Relaxed structures: NbCu2

One point defect at a time was put into NbCu2: Nb vacancy; Cu vacancy; Nb-on-Cu antisite. The perfect cell has 24 atoms. Its lattice was held, and the atoms relaxed.

A neutral Nb vacancy in NbCu2 (Fd-3m), 24-atom cell, relaxed in PBEsol (GPAW):
{"group": "P-43m", "cell": {"a": 6.848}, "sites": [["Cu", "4e", 0.3748, 0.3748, 0.6252], ["Cu", "12i", 0.1253, 0.1253, 0.6243], ["Nb", "3c", 0, 0.5, 0.5], ["Nb", "4e", 0.2443, 0.2443, 0.2443]]}

A neutral Cu vacancy in NbCu2 (Fd-3m), 24-atom cell, relaxed in PBEsol (GPAW):
{"group": "R-3m", "cell": {"a": 9.684, "c": 11.861}, "sites": [["Cu", "9e", 0, 0.5, 0], ["Cu", "18g", 0, 0.2503, 0.5], ["Cu", "18h", 0.0826, 0.1651, 0.1545], ["Nb", "6c", 0, 0, 0.3688], ["Nb", "18h", 0.0128, 0.5064, 0.3767]]}

A neutral Nb-on-Cu antisite in NbCu2 (Fd-3m), 24-atom cell, relaxed in PBEsol (GPAW):
{"group": "R-3m", "cell": {"a": 9.684, "c": 11.861}, "sites": [["Cu", "9e", 0, 0.5, 0], ["Cu", "18g", 0, 0.2498, 0.5], ["Cu", "18h", 0.0842, 0.1685, 0.1724], ["Nb", "3a", 0, 0, 0], ["Nb", "6c", 0, 0, 0.3734], ["Nb", "18h", 0.0034, 0.5017, 0.3715]]}
